Relaxed structures: CaMgNi4

In CaMgNi4, every Ni atom was replaced by Co, Pt or Au. Each began in the structure of CaMgNi4, and the atoms and the lattice relaxed within its symmetry.

CaMgNi4 (F-43m), relaxed in PBEsol (VASP):
{"group": "F-43m", "cell": {"a": 6.907}, "sites": [["Ca", "4a", 0, 0, 0], ["Mg", "4c", 0.25, 0.25, 0.25], ["Ni", "16e", 0.1243, 0.1243, 0.6243]]}

CaMgNi4 (F-43m), relaxed in r2SCAN-L (VASP):
{"group": "F-43m", "cell": {"a": 6.964}, "sites": [["Ca", "4a", 0, 0, 0], ["Mg", "4c", 0.25, 0.25, 0.25], ["Ni", "16e", 0.1242, 0.1242, 0.6242]]}

CaMgCo4 (F-43m), spin-polarized, relaxed in r2SCAN-L (VASP):
{"group": "F-43m", "cell": {"a": 7.009}, "sites": [["Ca", "4a", 0, 0, 0], ["Co", "16e", 0.1246, 0.1246, 0.6246], ["Mg", "4c", 0.25, 0.25, 0.25]]}

CaMgPt4 (F-43m), relaxed in r2SCAN-L (VASP):
{"group": "F-43m", "cell": {"a": 7.599}, "sites": [["Ca", "4a", 0, 0, 0], ["Mg", "4c", 0.25, 0.25, 0.25], ["Pt", "16e", 0.1247, 0.1247, 0.6247]]}

CaMgAu4 (F-43m), unstable to distortion according to a learned potential, relaxed in r2SCAN-L (VASP):
{"group": "F-43m", "cell": {"a": 7.913}, "sites": [["Au", "16e", 0.1247, 0.1247, 0.6247], ["Ca", "4a", 0, 0, 0], ["Mg", "4c", 0.25, 0.25, 0.25]]}

CaMgPt4 (F-43m), held on the lattice of CaMgNi4, relaxed in PBEsol (VASP):
{"group": "F-43m", "cell": {"a": 6.907}, "sites": [["Ca", "4a", 0, 0, 0], ["Mg", "4c", 0.25, 0.25, 0.25], ["Pt", "16e", 0.1247, 0.1247, 0.6247]]}

CaMgPt4 (F-43m), held on the lattice of CaMgNi4, relaxed in r2SCAN-L (VASP):
{"group": "F-43m", "cell": {"a": 6.963}, "sites": [["Ca", "4a", 0, 0, 0], ["Mg", "4c", 0.25, 0.25, 0.25], ["Pt", "16e", 0.1247, 0.1247, 0.6247]]}
